Crystal record: In2B2AsP3 (Fmm2)

In2B2AsP3 was derived from BAs (F-43m) by replacing 50% of the B by Al in an ordered pattern, then replacing Al by In, then replacing 75% of the As by P in an ordered pattern.

Method
The geometry is from PBE (VASP, 520 eV cutoff) under symmetry constraints. Values from the machine-learned potential MACE-MPA-0 follow a separate relaxation.

Computing times, on virtual CPUs of a shared server
Method | k-points | One run
PBE (VASP) | 8×8×8 | 5 min on 1 CPU
MACE-MPA-0 | n/a | under 1 s on 1 CPU
One run is the wall time to compute the 8-atom cell from scratch, at fixed geometry with those k-points, plus any analysis of its bands, orbitals and charges, which differs between methods.

The density of states is a broadened average over interpolated bands, and can be 20% or more from the value at the Fermi level itself. The formation energy's elemental references include orthorhombic P.

Structure
The crystal is orthorhombic (Fmm2). Its primitive cell in fractional coordinates:
a, b, c = 5.146, 5.146, 6.711 Å; α, β, γ = 112.21°, 112.21°, 90.81°
B 0.138 0.1167 0.7547
B 0.6167 0.638 0.7547
In 0.3635 0.8635 0.2438
In 0.8803 0.3803 0.2438
P 0.4698 0.4698 0.9396
P 0.9698 0.9698 0.9396
P 0.283 0.783 0.566
As 0.7788 0.2788 0.5576

Stability
At 0 K, MACE-MPA-0 finds no imaginary vibration in a supercell of 64 atoms. In PBE it is unstable against its elements.

Properties
Property | Method and value
Formation energy (eV/atom) | PBE gives 0.099, MACE-MPA-0 gives 0.051
Volume per atom (Å³) | PBE gives 18.72, MACE-MPA-0 gives 18.65
Bulk modulus (GPa) | MACE-MPA-0 gives 74
Density of states within 0.4 eV of E_F (states/eV per atom) | PBE gives 0.08

It has no band gap in PBE.